Cubic CsSe2O6 from first principles

The starting structure is that of CsTe2O6 (R-3m), with Te replaced by Se.

r2SCAN: meta-GGA DFT (our DFT code), gave the structure
PBE: plane-wave DFT (our DFT code), relaxed for itself
MACE-MPA-0: machine-learned potential, relaxed for itself

Computing times, on virtual CPUs of a shared Intel Xeon (Granite Rapids) server
Method | k-points | One run
r2SCAN (our DFT code) | 6×6×6 | 83 s on 1 CPU
r2SCAN (VASP) | 6×6×6 | not given
PBE (our DFT code) | 6×6×6 | 52 s on 1 CPU
r2SCAN+D4 (our DFT code) | 6×6×6 | 38 s on 1 CPU
MACE-MPA-0 | n/a | under 1 s on 1 CPU
One run is the wall time to compute the 18-atom cell from scratch, at fixed geometry with those k-points, plus any analysis of its bands, orbitals and charges, which differs between methods.

A machine-learned potential finds that this structure, once disturbed, distorts and gains at least 46 meV per atom. The density of states is a broadened average over interpolated bands, and can be 20% or more from the value at the Fermi level itself.

The crystal is cubic (Fd-3m). Its primitive cell in extended XYZ format, in Å:
18
Lattice="3.4647 2.0003 5.6578 -3.4647 2.0003 5.6578 0 -4.0007 5.6578" pbc="T T T"
O 1.348 0.778 5.264
O 1.348 0.778 9.508
O 1.348 -0.778 11.709
O -1.348 0.778 5.264
O 0 -1.557 9.508
O -1.348 -0.778 11.709
O -1.348 0.778 9.508
O 1.348 -0.778 7.466
O 0 1.557 11.709
O 0 1.557 7.466
O -1.348 -0.778 7.466
O 0 -1.557 5.264
Se 1.732 -1 5.658
Se 0 2 5.658
Se 0 0 8.487
Se -1.732 -1 5.658
Cs 0 0 14.852
Cs 0 0 2.122

At 0 K, PBE finds it unstable, with imaginary vibration at the zone centre (down to 126i cm⁻¹).

Formation energy (eV/atom): r2SCAN gives −0.726, PBE gives −0.653, MACE-MPA-0 gives −0.818
Volume per atom (Å³): r2SCAN gives 13.07, PBE gives 13.68, MACE-MPA-0 gives 13.88
Bulk modulus (GPa): PBE gives 109, MACE-MPA-0 gives 100
Density of states within 0.4 eV of E_F (states/eV per atom): r2SCAN gives 0.07, PBE gives 0.09

It has no band gap in r2SCAN, and the states at the Fermi level are mainly O p and Se s.